Relaxed structures: W2Ga5

The outermost plane of Ga on both faces of a (100) film of W2Ga5 was replaced by Al, Si or Ge. The film has 21 atoms in its cell. They relaxed, at the in-plane lattice that an earlier step gave it.

A (100) film of W2Ga5, about 14 Å thick, relaxed in PBEsol (GPAW):
21
Lattice="9.0774 0 0 0 2.7021 0 0 0 25.6803" pbc="T T F"
Ga 0.444 0 6.45
W 2.645 1.351 6.866
Ga 7.404 0 7.78
Ga 4.659 0 7.923
Ga 1.868 0 8.922
W 6.169 1.351 9.824
Ga 8.501 0 10.253
Ga 4.008 0 10.859
W 1.641 1.351 11.237
Ga 6.29 0 12.293
Ga 0 0 12.84
Ga 2.787 0 13.388
W 7.436 1.351 14.443
Ga 5.069 0 14.822
Ga 0.577 0 15.428
W 2.908 1.351 15.856
Ga 7.21 0 16.758
Ga 4.418 0 17.757
Ga 1.674 0 17.901
W 6.432 1.351 18.815
Ga 8.633 0 19.231

A (100) film of W2Ga5, about 14 Å thick, with Al for the outermost Ga, relaxed in PBEsol (GPAW):
21
Lattice="9.0774 0 0 0 2.7021 0 0 0 25.7805" pbc="T T F"
Al 0.471 0 6.487
W 2.672 1.351 6.903
Ga 7.398 0 7.84
Ga 4.678 0 7.992
Ga 1.858 0 8.953
W 6.164 1.351 9.902
Ga 8.498 0 10.296
Ga 3.997 0 10.907
W 1.631 1.351 11.275
Ga 6.277 0 12.359
Ga 0 0 12.89
Ga 2.8 0 13.421
W 7.446 1.351 14.505
Ga 5.081 0 14.874
Ga 0.579 0 15.485
W 2.913 1.351 15.879
Ga 7.219 0 16.828
Ga 4.4 0 17.788
Ga 1.679 0 17.94
W 6.405 1.351 18.878
Al 8.607 0 19.293

A (100) film of W2Ga5, about 14 Å thick, with Si for the outermost Ga, relaxed in PBEsol (GPAW):
21
Lattice="9.0774 0 0 0 2.7021 0 0 0 25.7805" pbc="T T F"
Si 0.482 0 6.532
W 2.564 1.351 6.913
Ga 4.596 0 7.948
Ga 7.535 0 7.907
Ga 1.845 0 9.005
W 6.157 1.351 9.789
Ga 8.512 0 10.348
Ga 4.032 0 10.911
W 1.686 1.351 11.325
Ga 6.348 0 12.271
Ga 0 0 12.89
Ga 2.729 0 13.509
W 7.391 1.351 14.456
Ga 5.045 0 14.869
Ga 0.565 0 15.433
W 2.921 1.351 15.991
Ga 7.232 0 16.776
Ga 4.482 0 17.833
Ga 1.543 0 17.874
W 6.513 1.351 18.868
Si 8.596 0 19.248

A (100) film of W2Ga5, about 14 Å thick, with Ge for the outermost Ga, relaxed in PBEsol (GPAW):
21
Lattice="9.0774 0 0 0 2.7021 0 0 0 25.7805" pbc="T T F"
Ge 0.451 0 6.323
W 2.606 1.351 6.914
Ga 7.559 0 7.912
Ga 4.61 0 7.959
Ga 1.825 0 8.977
W 6.156 1.351 9.8
Ga 8.506 0 10.359
Ga 4.029 0 10.904
W 1.684 1.351 11.312
Ga 6.34 0 12.287
Ga 0 0 12.89
Ga 2.737 0 13.494
W 7.394 1.351 14.469
Ga 5.048 0 14.877
Ga 0.571 0 15.422
W 2.922 1.351 15.981
Ga 7.253 0 16.803
Ga 4.468 0 17.821
Ga 1.519 0 17.868
W 6.471 1.351 18.866
Ge 8.626 0 19.458
